Relaxed structures: RhSbS3

Sheets with different numbers of (001) layers were taken from layered RhSbS3, stacked as in the bulk. Indices refer to the conventional cell of the ordered crystal (P21/m). Each sheet stands free in vacuum, and its atoms and in-plane lattice relaxed.

RhSbS3 (P21/m), relaxed in rVV10 (our DFT code):
{"group": "P2_1/m", "cell": {"a": 6.43, "b": 3.707, "c": 9.005, "beta": 90.35}, "sites": [["Rh", "2e", 0.0791, 0.75, 0.3308], ["S", "2e", 0.0604, 0.75, 0.8237], ["S", "2e", 0.1939, 0.25, 0.4866], ["S", "2e", 0.3879, 0.75, 0.156], ["Sb", "2e", 0.4141, 0.75, 0.7058]]}

RhSbS3 (P21/m), relaxed in LDA (VASP):
{"group": "P2_1/m", "cell": {"a": 6.223, "b": 3.618, "c": 8.669, "beta": 90.52}, "sites": [["Rh", "2e", 0.0838, 0.75, 0.3286], ["S", "2e", 0.0555, 0.75, 0.8247], ["S", "2e", 0.1928, 0.25, 0.4873], ["S", "2e", 0.3886, 0.75, 0.1567], ["Sb", "2e", 0.411, 0.75, 0.6994]]}

RhSbS3 (P21/m), relaxed in r2SCAN+D3(BJ)+SOC (our DFT code):
{"group": "P2_1/m", "cell": {"a": 6.314, "b": 3.634, "c": 8.926, "beta": 90.41}, "sites": [["Rh", "2e", 0.0805, 0.75, 0.3333], ["S", "2e", 0.0632, 0.75, 0.8193], ["S", "2e", 0.1938, 0.25, 0.4882], ["S", "2e", 0.3912, 0.75, 0.1607], ["Sb", "2e", 0.414, 0.75, 0.7005]]}

A sheet of RhSbS3 (P21/m), 1 layer, relaxed in r2SCAN+D3(BJ) (our DFT code):
10
Lattice="3.633 0 0 0 6.3091 0 0 0 19.1935" pbc="T T F"
S 0.908 3.838 6.545
S 2.725 0.407 6.745
Sb 2.725 2.633 7.797
Rh 0.908 5.816 8.11
S 2.725 5.113 9.492
S 0.908 1.248 9.701
Rh 2.725 0.545 11.084
Sb 0.908 3.728 11.396
S 0.908 5.955 12.448
S 2.725 2.524 12.649

A sheet of RhSbS3 (P21/m), 1 layer, relaxed in rVV10 (our DFT code):
10
Lattice="3.7007 0 0 0 6.4191 0 0 0 19.1935" pbc="T T F"
S 0.925 3.929 6.471
S 2.776 0.401 6.684
Sb 2.776 2.685 7.729
Rh 0.925 5.928 8.075
S 2.776 5.201 9.479
S 0.925 1.272 9.715
Rh 2.776 0.545 11.118
Sb 0.925 3.788 11.464
S 0.925 6.071 12.51
S 2.776 2.543 12.723

A sheet of RhSbS3 (P21/m), 1 layer, relaxed in r2SCAN+D3(BJ)+SOC (our DFT code):
10
Lattice="3.6329 0 0 0 6.3137 0 0 0 19.1935" pbc="T T F"
S 0.908 3.843 6.545
S 2.725 0.409 6.746
Sb 2.725 2.636 7.797
Rh 0.908 5.821 8.11
S 2.725 5.117 9.492
S 0.908 1.249 9.701
Rh 2.725 0.545 11.084
Sb 0.908 3.73 11.397
S 0.908 5.957 12.448
S 2.725 2.523 12.649

A sheet of RhSbS3 (P21/m), 2 layers, relaxed in r2SCAN+D3(BJ) (our DFT code):
20
Lattice="3.6348 0 0 0 6.3087 0 0 0 28.1959" pbc="T T F"
S 0.909 3.838 6.58
S 2.726 0.407 6.778
Sb 2.726 2.633 7.832
Rh 0.909 5.819 8.142
S 2.726 5.112 9.523
S 0.909 1.252 9.734
Rh 2.726 0.548 11.116
Sb 0.909 3.739 11.421
S 0.909 5.962 12.481
S 2.726 2.518 12.658
S 0.909 3.895 15.537
S 2.726 0.451 15.715
Sb 2.726 2.674 16.775
Rh 0.909 5.866 17.08
S 2.726 5.162 18.462
S 0.909 1.301 18.673
Rh 2.726 0.595 20.054
Sb 0.909 3.78 20.364
S 0.909 6.006 21.418
S 2.726 2.575 21.616

A sheet of RhSbS3 (P21/m), 2 layers, relaxed in rVV10 (our DFT code):
20
Lattice="3.7043 0 0 0 6.4246 0 0 0 28.1959" pbc="T T F"
S 0.926 3.937 6.469
S 2.778 0.407 6.679
Sb 2.778 2.691 7.725
Rh 0.926 5.94 8.069
S 2.778 5.209 9.47
S 0.926 1.278 9.709
Rh 2.778 0.551 11.113
Sb 0.926 3.807 11.446
S 0.926 6.086 12.507
S 2.778 2.541 12.689
S 0.926 3.99 15.507
S 2.778 0.445 15.689
Sb 2.778 2.724 16.75
Rh 0.926 5.981 17.083
S 2.778 5.253 18.487
S 0.926 1.322 18.726
Rh 2.778 0.592 20.127
Sb 0.926 3.84 20.471
S 0.926 6.125 21.517
S 2.778 2.595 21.727

A sheet of RhSbS3 (P21/m), 2 layers, relaxed in r2SCAN+D3(BJ)+SOC (our DFT code):
20
Lattice="3.6345 0 0 0 6.3137 0 0 0 28.1959" pbc="T T F"
S 0.909 3.841 6.582
S 2.726 0.408 6.779
Sb 2.726 2.634 7.832
Rh 0.909 5.822 8.143
S 2.726 5.115 9.524
S 0.909 1.249 9.735
Rh 2.726 0.545 11.118
Sb 0.909 3.739 11.422
S 0.909 5.962 12.482
S 2.726 2.515 12.659
S 0.909 3.903 15.537
S 2.726 0.457 15.714
Sb 2.726 2.68 16.774
Rh 0.909 5.874 17.078
S 2.726 5.169 18.461
S 0.909 1.304 18.672
Rh 2.726 0.597 20.053
Sb 0.909 3.785 20.364
S 0.909 6.011 21.417
S 2.726 2.577 21.614

A sheet of RhSbS3 (P21/m), 3 layers, relaxed in r2SCAN+D3(BJ) (our DFT code):
30
Lattice="3.635 0 0 0 6.308 0 0 0 37.1983" pbc="T T F"
S 0.909 3.844 6.606
S 2.726 0.413 6.803
Sb 2.726 2.638 7.857
Rh 0.909 5.824 8.167
S 2.726 5.118 9.549
S 0.909 1.257 9.759
Rh 2.726 0.554 11.142
Sb 0.909 3.745 11.446
S 0.909 5.967 12.507
S 2.726 2.523 12.684
S 0.909 3.897 15.572
S 2.726 0.453 15.746
Sb 2.726 2.675 16.809
Rh 0.909 5.868 17.111
S 2.726 5.161 18.493
S 0.909 1.304 18.705
Rh 2.726 0.597 20.087
Sb 0.909 3.79 20.389
S 0.909 6.012 21.452
S 2.726 2.568 21.626
S 0.909 3.941 24.514
S 2.726 0.498 24.692
Sb 2.726 2.72 25.752
Rh 0.909 5.911 26.057
S 2.726 5.208 27.439
S 0.909 1.347 27.65
Rh 2.726 0.641 29.031
Sb 0.909 3.827 29.341
S 0.909 6.052 30.395
S 2.726 2.621 30.593

A sheet of RhSbS3 (P21/m), 3 layers, relaxed in rVV10 (our DFT code):
30
Lattice="3.7058 0 0 0 6.4266 0 0 0 37.1983" pbc="T T F"
S 0.926 3.942 6.471
S 2.779 0.411 6.681
Sb 2.779 2.696 7.727
Rh 0.926 5.946 8.07
S 2.779 5.215 9.471
S 0.926 1.283 9.71
Rh 2.779 0.555 11.113
Sb 0.926 3.813 11.445
S 0.926 6.093 12.506
S 2.779 2.547 12.688
S 0.926 3.996 15.503
S 2.779 0.449 15.682
Sb 2.779 2.728 16.744
Rh 0.926 5.989 17.075
S 2.779 5.258 18.478
S 0.926 1.329 18.72
Rh 2.779 0.597 20.123
Sb 0.926 3.858 20.454
S 0.926 6.137 21.516
S 2.779 2.59 21.695
S 0.926 4.039 24.51
S 2.779 0.494 24.692
Sb 2.779 2.773 25.753
Rh 0.926 6.031 26.085
S 2.779 5.304 27.489
S 0.926 1.371 27.727
Rh 2.779 0.641 29.128
Sb 0.926 3.891 29.471
S 0.926 6.175 30.518
S 2.779 2.645 30.727

A sheet of RhSbS3 (P21/m), 3 layers, relaxed in LDA (VASP):
30
Lattice="3.6219 0 0 0 6.205 0 0 0 37.1983" pbc="T T F"
S 0.905 3.776 6.907
S 2.716 0.321 7.095
Sb 2.716 2.555 8.155
Rh 0.905 5.682 8.424
S 2.716 5.016 9.798
S 0.905 1.219 10.004
Rh 2.716 0.555 11.38
Sb 0.905 3.687 11.642
S 0.905 5.917 12.714
S 2.716 2.455 12.887
S 0.905 3.844 15.616
S 2.716 0.381 15.783
Sb 2.716 2.609 16.858
Rh 0.905 5.747 17.118
S 2.716 5.077 18.492
S 0.905 1.282 18.706
Rh 2.716 0.613 20.081
Sb 0.905 3.75 20.34
S 0.905 5.978 21.416
S 2.716 2.516 21.582
S 0.905 3.904 24.312
S 2.716 0.442 24.484
Sb 2.716 2.672 25.556
Rh 0.905 5.805 25.818
S 2.716 5.14 27.194
S 0.905 1.343 27.4
Rh 2.716 0.677 28.774
Sb 0.905 3.805 29.043
S 0.905 6.038 30.103
S 2.716 2.584 30.291

A sheet of RhSbS3 (P21/m), 3 layers, relaxed in r2SCAN+D3(BJ)+SOC (our DFT code):
30
Lattice="3.6348 0 0 0 6.3137 0 0 0 37.1983" pbc="T T F"
S 0.909 3.847 6.612
S 2.726 0.413 6.81
Sb 2.726 2.639 7.862
Rh 0.909 5.827 8.174
S 2.726 5.12 9.555
S 0.909 1.255 9.766
Rh 2.726 0.55 11.148
Sb 0.909 3.744 11.454
S 0.909 5.967 12.513
S 2.726 2.52 12.691
S 0.909 3.902 15.572
S 2.726 0.456 15.747
Sb 2.726 2.678 16.808
Rh 0.909 5.875 17.111
S 2.726 5.166 18.493
S 0.909 1.304 18.706
Rh 2.726 0.596 20.087
Sb 0.909 3.792 20.39
S 0.909 6.014 21.451
S 2.726 2.568 21.626
S 0.909 3.951 24.508
S 2.726 0.504 24.685
Sb 2.726 2.727 25.745
Rh 0.909 5.921 26.05
S 2.726 5.216 27.432
S 0.909 1.351 27.643
Rh 2.726 0.644 29.025
Sb 0.909 3.832 29.336
S 0.909 6.058 30.388
S 2.726 2.624 30.586
